Computed properties of RhCo4Ni2 (R3m)

The starting structure is that of Co (Fm-3m), with 2/7 of the Co replaced by Ni and 1/7 of the Co replaced by Rh in one ordered arrangement.

Method
We optimised the atoms and lattice with plane-wave PBE, keeping the symmetry. For comparison we relaxed it with the machine-learned potential SevenNet-l3i5.

Computing times, on virtual CPUs of a shared Intel Xeon (Granite Rapids) server
Method | k-points | One run
PBE | 17×17×17 | 2.6 min on 16 CPUs
SevenNet-l3i5 | n/a | under 1 s on 1 CPU
One run is the wall time to compute the 7-atom cell from scratch, at fixed geometry with those k-points, plus any analysis of its bands, orbitals and charges, which differs between methods.

The density of states is a broadened average over interpolated bands, and can be 20% or more from the value at the Fermi level itself. The spins were started parallel, and another order may lie lower.

Properties
Property | PBE | SevenNet-l3i5
Formation energy (eV/atom) | 0.050 | 0.030
Spin moment per atom (μB) | 1.25 | n/a
Volume per atom (Å³) | 11.55 | 11.50
Bulk modulus (GPa) | n/a | 217
Density of states at E_F (states/eV per atom) | 1.25 | n/a

It has no band gap in PBE, and the states at the Fermi level are mainly Co d and Ni d.

Stability
At 0 K, SevenNet-l3i5 finds no imaginary vibration at the zone centre. In PBE it is unstable against its elements.

Structure
The crystal is trigonal (R3m). Its primitive cell in fractional coordinates:
a, b, c = 2.548, 2.548, 14.455 Å; α, β, γ = 95.06°, 95.06°, 60°
Co 0.0003 0.0003 0.0009
Co 0.2872 0.2872 0.8617
Co 0.5744 0.5744 0.7232
Co 0.1402 0.1402 0.4206
Ni 0.4273 0.4273 0.282
Ni 0.7135 0.7135 0.1404
Rh 0.8571 0.8571 0.5713